Relaxed structures: Cd5S3Se2

The amount of Sb in Cd5S3Se2 was varied, by putting it in place of one Se atom (site 1 of 2) in cells of 30 and 20 atoms. In each cell the atoms and the lattice relaxed.

Sb substituting for Se (site 1 of 2) in Cd5S3Se2 (R3m), 16.7% Sb, spin-polarized, relaxed in PBEsol (VASP):
30
Lattice="6.2857 -3.629 0.0003 -6.2863 -3.6302 -0.0002 2.0946 -1.2093 -17.3905" pbc="T T T"
Cd -4.191 -4.839 -17.309
Cd 4.19 -4.84 -17.309
Cd -0.002 -4.839 -17.193
S 2.122 -6.065 -16.461
S 0.001 -2.386 -16.461
S 4.161 -2.437 -16.461
Cd 2.113 -6.06 -13.942
Cd 0.003 -2.39 -13.943
Cd 4.166 -2.437 -13.942
Se -0.002 -7.238 -12.957
Se -2.079 -3.64 -12.975
Se 2.077 -3.639 -12.957
Cd -0.001 -7.257 -10.324
Cd -2.094 -3.631 -10.348
Cd 2.093 -3.631 -10.324
S -4.186 -4.837 -9.539
S -0.006 -4.836 -9.529
S 4.19 -4.845 -9.538
Cd 4.191 -4.862 -7.011
Cd -4.171 -4.829 -7.011
Cd -0.02 -4.828 -7.004
S 2.074 -6.037 -6.212
S 0.023 -2.406 -6.211
S 4.19 -2.446 -6.21
Cd 2.053 -6.025 -3.695
Cd 4.188 -2.469 -3.694
Cd 0.041 -2.393 -3.694
Se -0.001 -7.257 -2.602
Se 2.093 -3.63 -2.602
Sb -2.095 -3.63 -2.525

Sb substituting for Se (site 1 of 2) in Cd5S3Se2 (R3m), 25% Sb, relaxed in PBEsol (VASP):
20
Lattice="-4.1777 0 0 2.0888 -3.618 0 2.0888 -1.206 35.0877" pbc="T T T"
Cd 2.089 -3.618 0.29
S -2.089 -1.206 1.133
Cd -2.089 -1.206 3.648
Se 0 -2.412 4.642
Cd 0 -2.412 7.269
S 2.089 -3.618 8.08
Cd 2.089 -3.618 10.603
S -2.089 -1.206 11.414
Cd -2.089 -1.206 13.928
Se 0 -2.412 14.921
Cd 0 -2.412 17.549
S 2.089 -3.618 18.359
Cd 2.089 -3.618 20.874
Se -2.089 -1.206 21.866
Cd -2.089 -1.206 24.494
S 0 -2.412 25.304
Cd 0 -2.412 27.829
S 2.089 -3.618 28.642
Cd 2.089 -3.618 31.144
Sb -2.089 -1.206 32.573
